Relaxed structures: AgCuZn2

Films of AgCuZn2 with (110) faces were cut to different thicknesses. Each has the bulk's composition, and bare surfaces. The in-plane lattice was held at the bulk's, and all atoms relaxed.

The (110) surface of AgCuZn2 (P4/mmm), 4.3 Å film, relaxed in PBE (VASP):
8
Lattice="6.4267 0 0 0 4.264 0 0 0 15.1319" pbc="T T F"
Ag 0 2.132 6.409
Zn 1.745 0 6.474
Zn 4.682 0 6.474
Cu 3.213 2.132 6.562
Cu 3.213 0 8.57
Ag 0 0 8.723
Zn 1.745 2.132 8.658
Zn 4.682 2.132 8.658

The (110) surface of AgCuZn2 (P4/mmm), 6.4 Å film, relaxed in PBE (VASP):
12
Lattice="6.4267 0 0 0 4.264 0 0 0 17.2639" pbc="T T F"
Zn 1.793 0 6.441
Zn 4.634 0 6.441
Ag 0 2.132 6.459
Cu 3.213 2.132 6.595
Ag 0 0 8.632
Cu 3.213 0 8.632
Zn 1.735 2.132 8.632
Zn 4.692 2.132 8.632
Cu 3.213 2.132 10.669
Zn 1.793 0 10.823
Zn 4.634 0 10.823
Ag 0 2.132 10.805

The (110) surface of AgCuZn2 (P4/mmm), 8.5 Å film, relaxed in PBE (VASP):
16
Lattice="6.4267 0 0 0 4.264 0 0 0 19.3958" pbc="T T F"
Zn 1.788 0 6.473
Zn 4.639 0 6.473
Ag 0 2.132 6.472
Cu 3.213 2.132 6.572
Ag 0 0 8.641
Zn 1.744 2.132 8.608
Zn 4.683 2.132 8.608
Cu 3.213 0 8.702
Cu 3.213 2.132 10.694
Zn 1.744 0 10.788
Zn 4.683 0 10.788
Ag 0 2.132 10.755
Cu 3.213 0 12.823
Ag 0 0 12.923
Zn 1.788 2.132 12.923
Zn 4.639 2.132 12.923
